Relaxed structures: Mg3MoP4

A uniaxial stress strained Mg3MoP4 along [100]. Positive strain is tensile. Indices refer to the conventional cell of the ordered crystal (Pmn21). The atoms and the rest of the lattice relaxed, so that the only stress is the imposed one.

Mg3MoP4 (Pmn21), relaxed in TM (VASP):
{"group": "Pmn2_1", "cell": {"a": 8.108, "b": 7.054, "c": 6.509}, "sites": [["Mg", "2a", 0, 0.8498, 0.0001], ["Mg", "4b", 0.2454, 0.6737, 0.5113], ["Mo", "2a", 0, 0.1752, 0.5059], ["P", "2a", 0, 0.1811, 0.8548], ["P", "2a", 0, 0.8682, 0.3945], ["P", "4b", 0.2363, 0.3278, 0.4018]]}

Mg3MoP4 (Pmn21), -1% uniaxial strain along [100], relaxed in HSE06 (our DFT code):
{"group": "Pmn2_1", "cell": {"a": 8.054, "b": 7.095, "c": 6.588}, "sites": [["Mg", "2a", 0, 0.8523, 0.0033], ["Mg", "4b", 0.2455, 0.6728, 0.5123], ["Mo", "2a", 0, 0.1758, 0.5071], ["P", "2a", 0, 0.1805, 0.8498], ["P", "2a", 0, 0.8731, 0.3954], ["P", "4b", 0.2349, 0.3274, 0.4007]]}

Mg3MoP4 (Pmn21), -1% uniaxial strain along [100], relaxed in PBEsol (our DFT code):
{"group": "Pmn2_1", "cell": {"a": 8.056, "b": 7.096, "c": 6.536}, "sites": [["Mg", "2a", 0, 0.8517, 0.0013], ["Mg", "4b", 0.2454, 0.6726, 0.5116], ["Mo", "2a", 0, 0.1756, 0.5058], ["P", "2a", 0, 0.1805, 0.8518], ["P", "2a", 0, 0.8716, 0.3954], ["P", "4b", 0.2358, 0.328, 0.402]]}

Mg3MoP4 (Pmn21), -1% uniaxial strain along [100], relaxed in r2SCAN (our DFT code):
{"group": "Pmn2_1", "cell": {"a": 8.068, "b": 7.105, "c": 6.597}, "sites": [["Mg", "2a", 0, 0.851, 0.0044], ["Mg", "4b", 0.2461, 0.6719, 0.5117], ["Mo", "2a", 0, 0.1751, 0.507], ["P", "2a", 0, 0.1793, 0.8513], ["P", "2a", 0, 0.8708, 0.3957], ["P", "4b", 0.2355, 0.3272, 0.3998]]}

Mg3MoP4 (Pmn21), -1% uniaxial strain along [100], relaxed in TM (VASP):
{"group": "Pmn2_1", "cell": {"a": 8.027, "b": 7.078, "c": 6.541}, "sites": [["Mg", "2a", 0, 0.8519, 0.0017], ["Mg", "4b", 0.2451, 0.6732, 0.5127], ["Mo", "2a", 0, 0.1758, 0.5059], ["P", "2a", 0, 0.1805, 0.8529], ["P", "2a", 0, 0.8703, 0.3936], ["P", "4b", 0.2373, 0.3294, 0.401]]}

Mg3MoP4 (Pmn21), -0.5% uniaxial strain along [100], relaxed in HSE06 (our DFT code):
{"group": "Pmn2_1", "cell": {"a": 8.095, "b": 7.084, "c": 6.573}, "sites": [["Mg", "2a", 0, 0.8511, 0.0027], ["Mg", "4b", 0.2457, 0.673, 0.5114], ["Mo", "2a", 0, 0.1756, 0.5072], ["P", "2a", 0, 0.1805, 0.8507], ["P", "2a", 0, 0.8722, 0.396], ["P", "4b", 0.2343, 0.3266, 0.401]]}

Mg3MoP4 (Pmn21), -0.5% uniaxial strain along [100], relaxed in PBEsol (our DFT code):
{"group": "Pmn2_1", "cell": {"a": 8.097, "b": 7.089, "c": 6.514}, "sites": [["Mg", "2a", 0, 0.8505, 0.0003], ["Mg", "4b", 0.2455, 0.6728, 0.5106], ["Mo", "2a", 0, 0.1753, 0.5058], ["P", "2a", 0, 0.1806, 0.8531], ["P", "2a", 0, 0.8707, 0.3959], ["P", "4b", 0.2353, 0.3273, 0.4026]]}

Mg3MoP4 (Pmn21), -0.5% uniaxial strain along [100], relaxed in r2SCAN (our DFT code):
{"group": "Pmn2_1", "cell": {"a": 8.109, "b": 7.092, "c": 6.584}, "sites": [["Mg", "2a", 0, 0.8499, 0.0039], ["Mg", "4b", 0.2462, 0.6722, 0.511], ["Mo", "2a", 0, 0.1749, 0.5071], ["P", "2a", 0, 0.1794, 0.8521], ["P", "2a", 0, 0.8698, 0.3963], ["P", "4b", 0.235, 0.3265, 0.4001]]}

Mg3MoP4 (Pmn21), -0.5% uniaxial strain along [100], relaxed in TM (VASP):
{"group": "Pmn2_1", "cell": {"a": 8.067, "b": 7.065, "c": 6.526}, "sites": [["Mg", "2a", 0, 0.8509, 0.001], ["Mg", "4b", 0.2453, 0.6734, 0.512], ["Mo", "2a", 0, 0.1755, 0.5059], ["P", "2a", 0, 0.1808, 0.8538], ["P", "2a", 0, 0.8693, 0.394], ["P", "4b", 0.2368, 0.3286, 0.4014]]}

Mg3MoP4 (Pmn21), +0.5% uniaxial strain along [100], relaxed in HSE06 (our DFT code):
{"group": "Pmn2_1", "cell": {"a": 8.176, "b": 7.058, "c": 6.546}, "sites": [["Mg", "2a", 0, 0.8492, 0.0014], ["Mg", "4b", 0.246, 0.6735, 0.5102], ["Mo", "2a", 0, 0.1752, 0.5072], ["P", "2a", 0, 0.1812, 0.8523], ["P", "2a", 0, 0.8701, 0.3969], ["P", "4b", 0.2334, 0.3251, 0.4017]]}

Mg3MoP4 (Pmn21), +0.5% uniaxial strain along [100], relaxed in PBEsol (our DFT code):
{"group": "Pmn2_1", "cell": {"a": 8.178, "b": 7.065, "c": 6.48}, "sites": [["Mg", "2a", 0, 0.8484, 0.9985], ["Mg", "4b", 0.2457, 0.6732, 0.509], ["Mo", "2a", 0, 0.1748, 0.506], ["P", "2a", 0, 0.1812, 0.8553], ["P", "2a", 0, 0.8687, 0.3969], ["P", "4b", 0.2343, 0.3256, 0.4034]]}

Mg3MoP4 (Pmn21), +0.5% uniaxial strain along [100], relaxed in r2SCAN (our DFT code):
{"group": "Pmn2_1", "cell": {"a": 8.19, "b": 7.065, "c": 6.558}, "sites": [["Mg", "2a", 0, 0.8479, 0.0026], ["Mg", "4b", 0.2465, 0.6728, 0.5099], ["Mo", "2a", 0, 0.1745, 0.5071], ["P", "2a", 0, 0.18, 0.8536], ["P", "2a", 0, 0.8678, 0.397], ["P", "4b", 0.2341, 0.325, 0.4007]]}

Mg3MoP4 (Pmn21), +0.5% uniaxial strain along [100], relaxed in TM (VASP):
{"group": "Pmn2_1", "cell": {"a": 8.148, "b": 7.04, "c": 6.494}, "sites": [["Mg", "2a", 0, 0.8486, 0.9993], ["Mg", "4b", 0.2456, 0.674, 0.5105], ["Mo", "2a", 0, 0.175, 0.506], ["P", "2a", 0, 0.1813, 0.8558], ["P", "2a", 0, 0.8672, 0.3949], ["P", "4b", 0.2358, 0.3271, 0.4023]]}

Mg3MoP4 (Pmn21), +1% uniaxial strain along [100], relaxed in HSE06 (our DFT code):
{"group": "Pmn2_1", "cell": {"a": 8.217, "b": 7.044, "c": 6.533}, "sites": [["Mg", "2a", 0, 0.8483, 0.0007], ["Mg", "4b", 0.2461, 0.6738, 0.5096], ["Mo", "2a", 0, 0.175, 0.5072], ["P", "2a", 0, 0.1816, 0.853], ["P", "2a", 0, 0.8691, 0.3973], ["P", "4b", 0.2329, 0.3243, 0.4021]]}

Mg3MoP4 (Pmn21), +1% uniaxial strain along [100], relaxed in PBEsol (our DFT code):
{"group": "Pmn2_1", "cell": {"a": 8.219, "b": 7.056, "c": 6.459}, "sites": [["Mg", "2a", 0, 0.8472, 0.9974], ["Mg", "4b", 0.2458, 0.6734, 0.508], ["Mo", "2a", 0, 0.1746, 0.5061], ["P", "2a", 0, 0.1814, 0.8565], ["P", "2a", 0, 0.8678, 0.3975], ["P", "4b", 0.2338, 0.3249, 0.4039]]}

Mg3MoP4 (Pmn21), +1% uniaxial strain along [100], relaxed in r2SCAN (our DFT code):
{"group": "Pmn2_1", "cell": {"a": 8.231, "b": 7.051, "c": 6.545}, "sites": [["Mg", "2a", 0, 0.847, 0.002], ["Mg", "4b", 0.2466, 0.673, 0.5093], ["Mo", "2a", 0, 0.1743, 0.5071], ["P", "2a", 0, 0.1804, 0.8543], ["P", "2a", 0, 0.8668, 0.3974], ["P", "4b", 0.2336, 0.3242, 0.4011]]}

Mg3MoP4 (Pmn21), +1% uniaxial strain along [100], relaxed in TM (VASP):
{"group": "Pmn2_1", "cell": {"a": 8.189, "b": 7.028, "c": 6.475}, "sites": [["Mg", "2a", 0, 0.8476, 0.9984], ["Mg", "4b", 0.2457, 0.6742, 0.5097], ["Mo", "2a", 0, 0.1748, 0.506], ["P", "2a", 0, 0.1816, 0.8568], ["P", "2a", 0, 0.8662, 0.3955], ["P", "4b", 0.2353, 0.3263, 0.4027]]}

Mg3MoP4 (Pmn21), +1% uniaxial strain along [100], other dimensions held, relaxed in HSE06 (our DFT code):
{"group": "Pmn2_1", "cell": {"a": 8.217, "b": 7.07, "c": 6.56}, "sites": [["Mg", "2a", 0, 0.849, 0.0014], ["Mg", "4b", 0.2462, 0.6736, 0.5099], ["Mo", "2a", 0, 0.175, 0.5073], ["P", "2a", 0, 0.1813, 0.8521], ["P", "2a", 0, 0.87, 0.3974], ["P", "4b", 0.2327, 0.3244, 0.4018]]}

Mg3MoP4 (Pmn21), +1% uniaxial strain along [100], other dimensions held, relaxed in PBEsol (our DFT code):
{"group": "Pmn2_1", "cell": {"a": 8.219, "b": 7.076, "c": 6.498}, "sites": [["Mg", "2a", 0, 0.848, 0.9989], ["Mg", "4b", 0.246, 0.6731, 0.5086], ["Mo", "2a", 0, 0.1746, 0.5062], ["P", "2a", 0, 0.1811, 0.8549], ["P", "2a", 0, 0.8685, 0.3976], ["P", "4b", 0.2337, 0.3248, 0.4033]]}

Mg3MoP4 (Pmn21), +1% uniaxial strain along [100], other dimensions held, relaxed in r2SCAN (our DFT code):
{"group": "Pmn2_1", "cell": {"a": 8.231, "b": 7.078, "c": 6.571}, "sites": [["Mg", "2a", 0, 0.8478, 0.0023], ["Mg", "4b", 0.2466, 0.6731, 0.5098], ["Mo", "2a", 0, 0.1744, 0.5071], ["P", "2a", 0, 0.1803, 0.8532], ["P", "2a", 0, 0.8678, 0.3971], ["P", "4b", 0.2335, 0.3245, 0.4011]]}

Mg3MoP4 (Pmn21), +1% uniaxial strain along [100], other dimensions held, relaxed in TM (VASP):
{"group": "Pmn2_1", "cell": {"a": 8.189, "b": 7.054, "c": 6.509}, "sites": [["Mg", "2a", 0, 0.8483, 0.9997], ["Mg", "4b", 0.2458, 0.6738, 0.51], ["Mo", "2a", 0, 0.1748, 0.5062], ["P", "2a", 0, 0.1813, 0.8556], ["P", "2a", 0, 0.867, 0.3957], ["P", "4b", 0.2352, 0.3261, 0.4022]]}
